Relaxed structures: TiCo4Al3

In TiCo4Al3, every Al atom was replaced by Cu, Ge or Ag. Each began in the structure of TiCo4Al3, and the atoms and the lattice relaxed within its symmetry.

TiCo4Al3 (I4/mmm), spin-polarized, relaxed in SOGGA (VASP):
{"group": "I4/mmm", "cell": {"a": 4.021, "c": 11.414}, "sites": [["Al", "2b", 0, 0, 0.5], ["Al", "4e", 0, 0, 0.2513], ["Co", "8g", 0, 0.5, 0.1258], ["Ti", "2a", 0, 0, 0]]}

TiCo4Cu3 (I4/mmm), spin-polarized, relaxed in SOGGA (VASP):
{"group": "I4/mmm", "cell": {"a": 3.547, "c": 14.175}, "sites": [["Co", "8g", 0, 0.5, 0.1263], ["Cu", "2b", 0, 0, 0.5], ["Cu", "4e", 0, 0, 0.2516], ["Ti", "2a", 0, 0, 0]]}

TiCo4Cu3 (I4/mmm), spin-polarized, relaxed in r2SCAN (our DFT code) (doubtful):
{"group": "I4/mmm", "cell": {"a": 3.534, "c": 15.034}, "sites": [["Co", "8g", 0, 0.5, 0.1269], ["Cu", "2b", 0, 0, 0.5], ["Cu", "4e", 0, 0, 0.2501], ["Ti", "2a", 0, 0, 0]]}

TiCo4Ge3 (I4/mmm), spin-polarized, relaxed in SOGGA (VASP):
{"group": "I4/mmm", "cell": {"a": 4.064, "c": 11.413}, "sites": [["Co", "8g", 0, 0.5, 0.127], ["Ge", "2b", 0, 0, 0.5], ["Ge", "4e", 0, 0, 0.2453], ["Ti", "2a", 0, 0, 0]]}

TiCo4Ag3 (I4/mmm), spin-polarized, unstable to distortion according to a learned potential, relaxed in SOGGA (VASP):
{"group": "I4/mmm", "cell": {"a": 3.75, "c": 14.945}, "sites": [["Ag", "2b", 0, 0, 0.5], ["Ag", "4e", 0, 0, 0.2522], ["Co", "8g", 0, 0.5, 0.1205], ["Ti", "2a", 0, 0, 0]]}

TiCo4Ag3 (I4/mmm), spin-polarized, unstable to distortion according to a learned potential, relaxed in r2SCAN (our DFT code) (doubtful):
{"group": "I4/mmm", "cell": {"a": 3.762, "c": 15.876}, "sites": [["Ag", "2b", 0, 0, 0.5], ["Ag", "4e", 0, 0, 0.2505], ["Co", "8g", 0, 0.5, 0.1211], ["Ti", "2a", 0, 0, 0]]}

TiCo4Cu3 (I4/mmm), held on the lattice of TiCo4Al3, spin-polarized, relaxed in PBEsol (our DFT code):
{"group": "I4/mmm", "cell": {"a": 4.028, "c": 11.434}, "sites": [["Co", "8g", 0, 0.5, 0.1285], ["Cu", "2b", 0, 0, 0.5], ["Cu", "4e", 0, 0, 0.2528], ["Ti", "2a", 0, 0, 0]]}

TiCo4Cu3 (I4/mmm), held on the lattice of TiCo4Al3, spin-polarized, relaxed in SOGGA (VASP):
{"group": "I4/mmm", "cell": {"a": 4.021, "c": 11.414}, "sites": [["Co", "8g", 0, 0.5, 0.1285], ["Cu", "2b", 0, 0, 0.5], ["Cu", "4e", 0, 0, 0.2528], ["Ti", "2a", 0, 0, 0]]}

TiCo4Cu3 (I4/mmm), held on the lattice of TiCo4Al3, spin-polarized, relaxed in r2SCAN (our DFT code) (doubtful):
{"group": "I4/mmm", "cell": {"a": 4.044, "c": 11.487}, "sites": [["Co", "8g", 0, 0.5, 0.1306], ["Cu", "2b", 0, 0, 0.5], ["Cu", "4e", 0, 0, 0.2516], ["Ti", "2a", 0, 0, 0]]}
